MgCd3SSe3 (Pm)

The starting structure is that of CdSe (P6_3mc), with 1/4 of the Cd replaced by Mg and 1/4 of the Se replaced by S in one ordered arrangement.

How was it computed?
Our DFT code relaxed the cell in r2SCAN, with our DFT code's soft PAW datasets, plane waves to 500 eV, Gaussian smearing of 0.02 eV. A copy was also relaxed with PBEsol (our DFT code) and the machine-learned potential PET-OMAD-S.

Computing times, on virtual CPUs of a shared AMD EPYC server
Method | k-points | One run
r2SCAN (our DFT code) | 4×6×4 | 84 s on 2 CPUs
r2SCAN (VASP) | 4×6×4 | not given
PBEsol (our DFT code) | 4×6×4 | 87 s on 1 CPU
MS1 (VASP) | 4×6×4 | not given
SCAN (VASP) | 4×6×4 | not given
HSE06 (VASP) | 2×3×2 | not given
PET-OMAD-S | n/a | under 1 s on 1 CPU
One run is the wall time to compute the 8-atom cell from scratch, at fixed geometry with those k-points, plus any analysis of its bands, orbitals and charges, which differs between methods. Semilocal runs correct the energies, forces and stresses of HSE06 (VASP) for a coarse k-mesh, and a single run's time leaves them out.

The formation energy's elemental references include the S8 molecule.

What does the calculation predict?
Formation energy (eV/atom): r2SCAN gives −0.953, PBEsol gives −0.746, PET-OMAD-S gives −0.742
Bulk modulus (GPa): PBEsol gives 53, PET-OMAD-S gives 51
Shear modulus (GPa): PBEsol gives 15, PET-OMAD-S gives 14

What is known of its stability?
At 0 K, PBEsol finds no imaginary vibration at the zone centre.

Where are the atoms?
The crystal is monoclinic (Pm). Its primitive cell in POSCAR format:
MgCd3SSe3
1.0
6.94 0 0
0 4.2674 0
0 0 7.3754
Mg S Se Cd
1 1 3 3
Direct
0.5048 0 0.3323
0.12 0.5 0.8324
0.6215 0 0.6625
0.1341 0 0.3338
0.6203 0.5 0.1714
0.4883 0.5 0.8341
0.0046 0 0.6734
0.003 0.5 0.1601

Mg has 4 Se at 2.57 Å.